Crystal record: Ga6C3N2 (R-3m)

Ga6C3N2 was built from Al6C3N2 (R-3m) by replacing Al by Ga.

Method
The DFT code relaxed the cell in r2SCAN, with the DFT code's soft PAW datasets, plane waves to 500 eV, Gaussian smearing of 0.1 eV. A copy was also relaxed with PBEsol and the machine-learned potential MACE-MPA-0.

Computing times, on virtual CPUs of a shared AMD EPYC server
Method | k-points | One run
r2SCAN | 11×11×11 | 2.1 min on 1 CPU
PBEsol | 11×11×11 | 72 s on 1 CPU
r2SCAN (second run) | 11×11×11 | 73 s on 1 CPU
HSE06 | 10×10×10 | 58 s on 16 CPUs
MACE-MPA-0 | n/a | under 1 s on 1 CPU
One run is the wall time to compute the 11-atom cell from scratch, at fixed geometry with those k-points, plus any analysis of its bands, orbitals and charges, which differs between methods.

The formation energy's elemental references include diamond-cubic C. The density of states is a broadened average over interpolated bands, and can be 20% or more from the value at the Fermi level itself.

Structure
data_Ga6C3N2
_symmetry_space_group_name_H-M 'R-3m'
_symmetry_Int_Tables_number 166
_cell_length_a 3.308
_cell_length_b 3.308
_cell_length_c 42.133
_cell_angle_alpha 90
_cell_angle_beta 90
_cell_angle_gamma 120
loop_
_atom_site_label
_atom_site_fract_x
_atom_site_fract_y
_atom_site_fract_z
C1 0 0 0
C2 0 0 0.133
N1 0 0 0.2645
Ga1 0 0 0.086
Ga2 0 0 0.1918
Ga3 0 0 0.3091

Properties
Formation energy (eV/atom): r2SCAN gives 0.093, PBEsol gives 0.167, MACE-MPA-0 gives 0.179
Volume per atom (Å³): r2SCAN gives 12.10, PBEsol gives 12.06, MACE-MPA-0 gives 12.06
Bulk modulus (GPa): r2SCAN gives 157, PBEsol gives 154, MACE-MPA-0 gives 139
Density of states within 0.4 eV of E_F (states/eV per atom): r2SCAN gives 0.05, PBEsol gives 0.07
Shear modulus (GPa): r2SCAN gives 99, PBEsol gives 93, MACE-MPA-0 gives 69

It has no band gap in r2SCAN.

Stability
At 0 K, MACE-MPA-0 finds no imaginary vibration in a supercell of 44 atoms. In r2SCAN it is unstable against its elements.